Crystal record: Er2Mn2Rh3C4 (Fmmm)

The starting structure is that of Ca2Rh5B4 (Fmmm), with Ca replaced by Er, the Rh on one of its sites replaced by Mn, and B replaced by C.

VASP relaxed the atoms and the lattice in PBE, with PBE PAW potentials (C, Mn_pv, Rh_pv, Er_3), a 520 eV cutoff, Gaussian smearing of 0.1 eV and 6×6×6 k-points along the computed cell's own vectors. The spins are collinear and spin–orbit coupling is left out, so no moment has an orbital part. An atom's moment is the part within a sphere round it, so the atoms' moments needn't add up to the cell's.

Computing times, on virtual CPUs of a shared Intel Xeon server
Method | k-points | Work | Runs | Total CPU time
PBE (VASP) | 6×6×6 | 1 cell of 11 atoms, relaxed | 6 | 3.3 h
A total includes any relaxation, mostly from another method's geometry, and further runs for band edges, spin states, other properties or references, whose cells and meshes can differ.

The 4f electrons of Er are frozen in the core, as in Er³⁺, so no computed moment includes theirs. By Hund's rules the free ion has 9 μB, from spin and orbit together, and a crystal's field can lower that. The PBE formation energy is against the pure elements, each relaxed by the same method, and has no fitted corrections. In a test on known compounds, such values lay typically 0.05 eV per atom from measured enthalpies, and over 0.18 in one case of ten. It doesn't show whether the crystal is stable against other compounds.

The crystal is orthorhombic, Fmmm (No. 69), with a = 5.171 Å, b = 9.657 Å, c = 10.614 Å. These and the sites are of the conventional cell, and the computed one has 11 atoms.

Element | Site | Position | Spin moment in PBE, without the 4f electrons of Er (μB)
C | 16m | 0, 0.3430, 0.1470 | 0.00
Mn | 8f | 1/4, 1/4, 1/4 | 0.00
Rh | 4b | 0, 0, 1/2 | 0.00
Rh | 8e | 1/4, 1/4, 0 | 0.00
Er | 8i | 0, 0, 0.1514 | 0.00

Property | Method and value
Net spin moment of the 11-atom cell, without the 4f electrons of Er | PBE gives 0.00 μB
Formation energy | PBE gives −0.228 eV/atom
Volume | PBE gives 12.05 Å³ per atom

In PBE the state given has no atom with a moment of 0.1 μB or more, and no gap or one of under 0.1 eV. Its spins started with sizes of 4 μB on Mn. The crystal was first relaxed from a start with parallel spins, and two other patterns of signs were then tried at that geometry. Both ended with much the same moments as the first. An order that wasn't tried may lie lower. The relaxation kept the symmetry of the atoms and their starting spins. Any distortions of under 0.02 Å were then averaged out.